Relaxed structures: Mg4Ag3Au

One point defect at a time was put into Mg4Ag3Au: Mg-on-Ag antisite; Mg-on-Au antisite. The perfect cell has 64 atoms. Its lattice was held, and the atoms relaxed.

Mg4Ag3Au (Im-3m), relaxed in r2SCAN:
{"group": "Im-3m", "cell": {"a": 6.584}, "sites": [["Ag", "6b", 0, 0, 0.5], ["Au", "2a", 0, 0, 0], ["Mg", "8c", 0.25, 0.25, 0.25]]}

Mg4Ag3Au (Im-3m), relaxed in r2SCAN+D3(BJ):
{"group": "Im-3m", "cell": {"a": 6.526}, "sites": [["Ag", "6b", 0, 0, 0.5], ["Au", "2a", 0, 0, 0], ["Mg", "8c", 0.25, 0.25, 0.25]]}

A neutral Mg-on-Ag antisite in Mg4Ag3Au (Im-3m), 64-atom cell, relaxed in r2SCAN:
{"group": "I4/mmm", "cell": {"a": 13.168, "c": 13.168}, "sites": [["Ag", "2b", 0, 0, 0.5], ["Ag", "4c", 0, 0.5, 0], ["Ag", "8f", 0.25, 0.25, 0.25], ["Ag", "8i", 0, 0.2463, 0], ["Ag", "8j", 0, 0.2486, 0.5], ["Ag", "16n", 0, 0.251, 0.2496], ["Au", "4d", 0, 0.5, 0.25], ["Au", "4e", 0, 0, 0.2383], ["Au", "8h", 0.2469, 0.2469, 0.5], ["Mg", "2a", 0, 0, 0], ["Mg", "16m", 0.1235, 0.1235, 0.3733], ["Mg", "16m", 0.1296, 0.1296, 0.1268], ["Mg", "32o", 0.1245, 0.375, 0.3756]]}

A neutral Mg-on-Ag antisite in Mg4Ag3Au (Im-3m), 64-atom cell, relaxed in PBEsol:
{"group": "I4/mmm", "cell": {"a": 13.097, "c": 13.097}, "sites": [["Ag", "2b", 0, 0, 0.5], ["Ag", "4c", 0, 0.5, 0], ["Ag", "8f", 0.25, 0.25, 0.25], ["Ag", "8i", 0, 0.2468, 0], ["Ag", "8j", 0, 0.2484, 0.5], ["Ag", "16n", 0, 0.2509, 0.2494], ["Au", "4d", 0, 0.5, 0.25], ["Au", "4e", 0, 0, 0.2389], ["Au", "8h", 0.2468, 0.2468, 0.5], ["Mg", "2a", 0, 0, 0], ["Mg", "16m", 0.1235, 0.1235, 0.3732], ["Mg", "16m", 0.1297, 0.1297, 0.1269], ["Mg", "32o", 0.1244, 0.3749, 0.3756]]}

A neutral Mg-on-Ag antisite in Mg4Ag3Au (Im-3m), 64-atom cell, relaxed in r2SCAN+D3(BJ):
{"group": "I4/mmm", "cell": {"a": 13.053, "c": 13.053}, "sites": [["Ag", "2b", 0, 0, 0.5], ["Ag", "4c", 0, 0.5, 0], ["Ag", "8f", 0.25, 0.25, 0.25], ["Ag", "8i", 0, 0.2465, 0], ["Ag", "8j", 0, 0.2486, 0.5], ["Ag", "16n", 0, 0.2509, 0.2496], ["Au", "4d", 0, 0.5, 0.25], ["Au", "4e", 0, 0, 0.2391], ["Au", "8h", 0.2471, 0.2471, 0.5], ["Mg", "2a", 0, 0, 0], ["Mg", "16m", 0.1236, 0.1236, 0.3733], ["Mg", "16m", 0.1294, 0.1294, 0.1267], ["Mg", "32o", 0.1245, 0.375, 0.3756]]}

A neutral Mg-on-Au antisite in Mg4Ag3Au (Im-3m), 64-atom cell, relaxed in r2SCAN:
{"group": "Im-3m", "cell": {"a": 13.168}, "sites": [["Ag", "12d", 0, 0.25, 0.5], ["Ag", "12e", 0, 0, 0.2421], ["Ag", "24h", 0, 0.2516, 0.2516], ["Au", "6b", 0, 0, 0.5], ["Au", "8c", 0.25, 0.25, 0.25], ["Mg", "2a", 0, 0, 0], ["Mg", "16f", 0.1299, 0.1299, 0.1299], ["Mg", "48k", 0.1241, 0.1241, 0.3748]]}

A neutral Mg-on-Au antisite in Mg4Ag3Au (Im-3m), 64-atom cell, relaxed in PBEsol:
{"group": "Im-3m", "cell": {"a": 13.097}, "sites": [["Ag", "12d", 0, 0.25, 0.5], ["Ag", "12e", 0, 0, 0.2428], ["Ag", "24h", 0, 0.2514, 0.2514], ["Au", "6b", 0, 0, 0.5], ["Au", "8c", 0.25, 0.25, 0.25], ["Mg", "2a", 0, 0, 0], ["Mg", "16f", 0.1297, 0.1297, 0.1297], ["Mg", "48k", 0.1242, 0.1242, 0.3748]]}

A neutral Mg-on-Au antisite in Mg4Ag3Au (Im-3m), 64-atom cell, relaxed in r2SCAN+D3(BJ):
{"group": "Im-3m", "cell": {"a": 13.053}, "sites": [["Ag", "12d", 0, 0.25, 0.5], ["Ag", "12e", 0, 0, 0.2426], ["Ag", "24h", 0, 0.2514, 0.2514], ["Au", "6b", 0, 0, 0.5], ["Au", "8c", 0.25, 0.25, 0.25], ["Mg", "2a", 0, 0, 0], ["Mg", "16f", 0.1295, 0.1295, 0.1295], ["Mg", "48k", 0.1241, 0.1241, 0.3748]]}
